SrPbBrCl3 (Pmm2)

SrPbBrCl3 was derived from BaPbCl4 (P4/mmm) by replacing Ba by Sr, then replacing 25% of the Cl by Br in an ordered pattern.

Method
The geometry is from r2SCAN (our DFT code, 500 eV cutoff) under symmetry constraints. Single-point runs followed with the hybrid HSE06 (VASP). Values from PBEsol (VASP) follow a separate relaxation.

Computing times, on virtual CPUs of a shared AMD EPYC server
Method | k-points | One run
r2SCAN (our DFT code) | 6×6×4 | 49 s on 1 CPU
PBEsol (VASP) | 6×6×4 | not given
r2SCAN+rVV10 (our DFT code) | 6×6×4 | 31 s on 1 CPU
HSE06 (VASP) | 3×3×2 | not given
One run is the wall time to compute the 6-atom cell from scratch, at fixed geometry with those k-points, plus any analysis of its bands, orbitals and charges, which differs between methods.

A machine-learned potential finds that this structure, once disturbed, distorts and gains at least 23 meV per atom. Spin-orbit coupling is left out of the properties listed below, though the crystal holds Pb. The formation energy's elemental references include the Br2 molecule.

Properties
Band gap (eV): r2SCAN gives 3.50, HSE06 gives 4.04, PBEsol gives 2.92
Formation energy (eV/atom): r2SCAN gives −2.044, PBEsol gives −1.806
Volume per atom (Å³): r2SCAN gives 29.86, PBEsol gives 28.78
Harmonic-mean electron mass (m_e): r2SCAN gives 0.444, PBEsol gives 0.408
Long-wavelength refractive index: r2SCAN gives 1.90

In r2SCAN the gap is indirect; the valence edge is mainly Br p and Cl p; the conduction edge is mainly Pb p.

Stability
At 0 K, r2SCAN finds a vibration that is very soft or unstable.

Structure
The crystal is orthorhombic (Pmm2). Its primitive cell in POSCAR format:
SrPbBrCl3
1.0
5.0054 0 0
0 5.0355 0
0 0 7.109
Br Cl Sr Pb
1 3 1 1
Direct
0 0.5 0.2602
0 0.5 0.7617
0.5 0 0.2394
0.5 0 0.7416
0 0 0.9911
0.5 0.5 0.5059

Sr has 2 Br at 3.16 and 6 Cl at 3.00 to 3.07 Å; Pb has 2 Br at 3.05 and 6 Cl at 3.02 to 3.15 Å.